Relaxed structures: WRuN

One point defect at a time was put into WRuN: N vacancy; Ru vacancy; W vacancy. The perfect cell has 24 atoms. Its lattice was held, and the atoms relaxed.

A neutral N vacancy in WRuN (P4/nmm), 24-atom cell, relaxed in r2SCAN:
{"group": "I4mm", "cell": {"a": 5.631, "c": 17.411}, "sites": [["N", "2a", 0, 0, 0.962], ["N", "4b", 0, 0.5, 0.4548], ["N", "8c", 0.2435, 0.2435, 0.5404], ["Ru", "2a", 0, 0, 0.3026], ["Ru", "2a", 0, 0, 0.8064], ["Ru", "4b", 0, 0.5, 0.3017], ["Ru", "8c", 0.2478, 0.2478, 0.1995], ["W", "2a", 0, 0, 0.0859], ["W", "2a", 0, 0, 0.5833], ["W", "4b", 0, 0.5, 0.0834], ["W", "8c", 0.2491, 0.2491, 0.9157]]}

A neutral N vacancy in WRuN (P4/nmm), 24-atom cell, relaxed in PBEsol:
{"group": "I4mm", "cell": {"a": 5.604, "c": 17.343}, "sites": [["N", "2a", 0, 0, 0.9622], ["N", "4b", 0, 0.5, 0.4555], ["N", "8c", 0.2447, 0.2447, 0.5399], ["Ru", "2a", 0, 0, 0.3025], ["Ru", "2a", 0, 0, 0.8062], ["Ru", "4b", 0, 0.5, 0.3019], ["Ru", "8c", 0.2489, 0.2489, 0.1995], ["W", "2a", 0, 0, 0.0864], ["W", "2a", 0, 0, 0.5825], ["W", "4b", 0, 0.5, 0.0839], ["W", "8c", 0.249, 0.249, 0.9157]]}

A neutral Ru vacancy in WRuN (P4/nmm), 24-atom cell, relaxed in r2SCAN:
{"group": "I4mm", "cell": {"a": 5.631, "c": 17.411}, "sites": [["N", "2a", 0, 0, 0.3317], ["N", "2a", 0, 0, 0.7877], ["N", "4b", 0, 0.5, 0.2966], ["N", "8c", 0.2398, 0.2398, 0.2063], ["Ru", "2a", 0, 0, 0.9463], ["Ru", "4b", 0, 0.5, 0.4497], ["Ru", "8c", 0.2293, 0.2293, 0.5451], ["W", "2a", 0, 0, 0.1422], ["W", "2a", 0, 0, 0.6652], ["W", "4b", 0, 0.5, 0.1677], ["W", "8c", 0.2464, 0.2464, 0.8362]]}

A neutral Ru vacancy in WRuN (P4/nmm), 24-atom cell, relaxed in PBEsol:
{"group": "I4mm", "cell": {"a": 5.604, "c": 17.343}, "sites": [["N", "2a", 0, 0, 0.333], ["N", "2a", 0, 0, 0.7873], ["N", "4b", 0, 0.5, 0.2955], ["N", "8c", 0.2396, 0.2396, 0.2067], ["Ru", "2a", 0, 0, 0.9464], ["Ru", "4b", 0, 0.5, 0.4494], ["Ru", "8c", 0.2302, 0.2302, 0.5452], ["W", "2a", 0, 0, 0.1439], ["W", "2a", 0, 0, 0.6652], ["W", "4b", 0, 0.5, 0.1668], ["W", "8c", 0.2465, 0.2465, 0.8361]]}

A neutral W vacancy in WRuN (P4/nmm), 24-atom cell, relaxed in r2SCAN:
{"group": "I4mm", "cell": {"a": 5.631, "c": 17.411}, "sites": [["N", "2a", 0, 0, 0.4096], ["N", "2a", 0, 0, 0.9655], ["N", "4b", 0, 0.5, 0.4586], ["N", "8c", 0.2426, 0.2426, 0.5753], ["Ru", "2a", 0, 0, 0.2885], ["Ru", "2a", 0, 0, 0.7994], ["Ru", "4b", 0, 0.5, 0.2913], ["Ru", "8c", 0.2485, 0.2485, 0.6927], ["W", "2a", 0, 0, 0.0901], ["W", "4b", 0, 0.5, 0.0813], ["W", "8c", 0.2359, 0.2359, 0.907]]}

A neutral W vacancy in WRuN (P4/nmm), 24-atom cell, relaxed in PBEsol:
{"group": "I4mm", "cell": {"a": 5.604, "c": 17.343}, "sites": [["N", "2a", 0, 0, 0.4094], ["N", "2a", 0, 0, 0.9653], ["N", "4b", 0, 0.5, 0.4585], ["N", "8c", 0.2415, 0.2415, 0.5751], ["Ru", "2a", 0, 0, 0.2887], ["Ru", "2a", 0, 0, 0.7995], ["Ru", "4b", 0, 0.5, 0.2917], ["Ru", "8c", 0.2473, 0.2473, 0.6925], ["W", "2a", 0, 0, 0.0897], ["W", "4b", 0, 0.5, 0.0811], ["W", "8c", 0.2373, 0.2373, 0.9074]]}
